Crystal record: PtCo2Si3 (P4/mmm)

This crystal was built from RuCo2Si3 (P4/mmm; itself made from CoSi by substitution) by replacing Ru by Pt.

Method
We optimised the atoms and lattice with plane-wave PBEsol in VASP, keeping the symmetry. For comparison we relaxed it with the machine-learned potential PET-OMat-S.

Computing times, on virtual CPUs of a shared server
Method | k-points | One run
PBEsol (VASP) | 13×13×5 | 2.2 min on 1 CPU
r2SCAN (VASP) | 13×13×5 | 5.1 min on 2 CPUs
PET-OMat-S | n/a | under 1 s on 1 CPU
One run is the wall time to compute the 6-atom cell from scratch, at fixed geometry with those k-points, plus any analysis of its bands, orbitals and charges, which differs between methods.

A machine-learned potential finds that this structure, once disturbed, distorts and gains at least 77 meV per atom. PBEsol: This metal's shear constants change too much with the k-mesh or smearing to give. The plasma energy is the unscreened one, from the bands' slopes on the Fermi surface, which was sampled on a fine grid of its own, and not on the k-mesh. It is not the plasmon's energy, which is shifted by transitions between bands. Among metals that have been measured, Drude fits to optical data mostly come within 10% of such values for simple and noble metals. They are up to about 40% lower for transition metals and their compounds, and lower still for strongly correlated ones. The mean over directions is a root mean square. Spin-orbit coupling can matter with Pt: in tests on metals with 5d elements, it lowered the plasma energy by 5% typically and 17% at most. The spins were started parallel, and another order may lie lower.

Properties
Property | Method and value
Formation energy (eV/atom) | PBEsol gives −0.424, PET-OMat-S gives −0.312
Spin moment per atom (μB) | PBEsol gives 0.14
Volume per atom (Å³) | PBEsol gives 11.65, PET-OMat-S gives 12.02
Drude plasma energy (mean over directions), in eV | PBEsol gives 4.94

It has no band gap in PBEsol, and the states at the Fermi level are mainly Co d.

Stability
At 0 K, PBEsol finds it unstable, with imaginary vibration at the zone centre (down to 38i cm⁻¹).

Structure
The crystal is tetragonal (P4/mmm). Its primitive cell in POSCAR format:
PtCo2Si3
1.0
2.7515 0 0
0 2.7515 0
0 0 9.2294
Si Co Pt
3 2 1
Direct
0.5 0.5 0.3022
0.5 0.5 0.6978
0.5 0.5 0
0 0 0.1492
0 0 0.8508
0 0 0.5